FeCo4Pd5 (Pmmm)

This crystal was built from FeCo4Pt5 (Pmmm) by replacing Pt by Pd.

How was it computed?
We optimised the atoms and lattice with plane-wave PBEsol in VASP, keeping the symmetry. We then ran r2SCAN (VASP) on the result. For comparison we relaxed it with the machine-learned potential PET-OMat-S.

Computing times, on virtual CPUs of a shared Intel Xeon server
Method | k-points | One run
PBEsol (VASP) | 13×9×3 | not given
r2SCAN (VASP) | 13×9×3 | not given
PET-OMat-S | n/a | under 1 s on 1 CPU
PBEsol+DMFT (w2dynamics) | 14×10×4 | 29 min on 16 CPUs
One run is the wall time to compute the 10-atom cell from scratch, at fixed geometry with those k-points, plus any analysis of its bands, orbitals and charges, which differs between methods. DMFT's k-points and times are for primitive cells, which can have fewer atoms, and one run covers its bands and all the iterations of its loop.

The density of states is a broadened average over interpolated bands, and can be 20% or more from the value at the Fermi level itself. The spins were started parallel, and another order may lie lower.

Where are the atoms?
{"space_group": "Pmmm (No. 47)", "abc_angstrom": [2.632, 3.686, 13.174], "angles": [90, 90, 90], "sites": [["Fe", "1a", 0, 0, 0], ["Co", "2q", 0, 0, 0.2025], ["Co", "2q", 0, 0, 0.4013], ["Pd", "1h", 0.5, 0.5, 0.5], ["Pd", "2t", 0.5, 0.5, 0.1015], ["Pd", "2t", 0.5, 0.5, 0.3006]]}

What does the calculation predict?
Property | PBEsol | PET-OMat-S | r2SCAN
Formation energy (eV/atom) | 0.060 | 0.040 | n/a
Spin moment per atom (μB) | 1.22 | n/a | 1.28
Volume per atom (Å³) | 12.78 | 13.41 | n/a
Bulk modulus (GPa) | n/a | 151 | n/a
Density of states within 0.4 eV of E_F (states/eV per atom) | 1.14 | n/a | 0.80

It has no band gap in PBEsol, and the states at the Fermi level are mainly Co d and Pd d. The force field EAM disagrees on the bulk modulus, giving 190 GPa. Dynamical mean-field theory (PBEsol+DMFT in w2dynamics; U = 7.3 eV and J = 0.88 eV on Co d; U = 6.6 eV and J = 0.82 eV on Fe d; U = 5.1 eV and J = 0.7 eV on Pd d) describes the paramagnet at 600 K. Such results depend on U and J. The paramagnet is a bad metal, in which d electrons of Fe and Co scatter too strongly to form quasiparticles, so it has no mass enhancement. It has unscreened d moments of up to 2.8 μB.

What is known of its stability?
At 0 K, PET-OMat-S finds it unstable, with imaginary vibration in a supercell of 80 atoms (down to 43i cm⁻¹). In PBEsol it is unstable against its elements.